Ba3In2As3P (C2)

Ba3In2As3P was derived from Ba3In2P4 (C2/c) by replacing 75% of the P by As in an ordered pattern.

Method
The geometry is from r2SCAN (500 eV cutoff) under symmetry constraints. Single-point runs followed with the hybrid HSE06. Values from PBEsol follow a separate relaxation.

Computing times, on virtual CPUs of a shared AMD EPYC server
Method | k-points | One run
r2SCAN | 3×3×3 | 1.9 min on 2 CPUs
PBEsol | 3×3×3 | 1.8 min on 1 CPU
r2SCAN+D4 | 3×3×3 | 60 s on 2 CPUs
HSE06 | 2×2×2 | 74 s on 2 CPUs
DD-r2SCANH | 2×2×2 | 96 s on 2 CPUs
One run is the wall time to compute the 18-atom cell from scratch, at fixed geometry with those k-points, plus any analysis of its bands, orbitals and charges, which differs between methods. One run of DD-r2SCANH leaves out the run for its permittivity.

The formation energy's elemental references include orthorhombic P.

Structure
data_Ba3In2As3P
_symmetry_space_group_name_H-M 'C2'
_symmetry_Int_Tables_number 5
_cell_length_a 14.344
_cell_length_b 11.124
_cell_length_c 7.232
_cell_angle_alpha 90
_cell_angle_beta 90.22
_cell_angle_gamma 90
loop_
_atom_site_label
_atom_site_fract_x
_atom_site_fract_y
_atom_site_fract_z
As1 0.1147 0.3261 0.7729
As2 0.1147 0.6745 0.2814
P1 0.1573 0.0852 0.3166
As3 0.3429 0.4137 0.1818
In1 0.2035 0.1219 0.6581
In2 0.203 0.8797 0.1716
Ba1 0 0.0983 0
Ba2 0 0.9062 0.5
Ba3 0.1235 0.3683 0.2903
Ba4 0.3744 0.1284 0.2087

Properties
Property | r2SCAN | HSE06 | PBEsol
Band gap (eV) | 1.27 | 1.49 | 0.85
Formation energy (eV/atom) | −1.077 | n/a | −0.860
Volume per atom (Å³) | 32.05 | n/a | 30.83
Bulk modulus (GPa) | n/a | n/a | 41

In r2SCAN the gap is direct; the valence edge is mainly As p.

Stability
At 0 K, r2SCAN finds no imaginary vibration at the zone centre. Its r2SCAN energy of mixing from Ba3In2P4 and Ba3In2As4 in the C2/c structure is −7 meV/atom.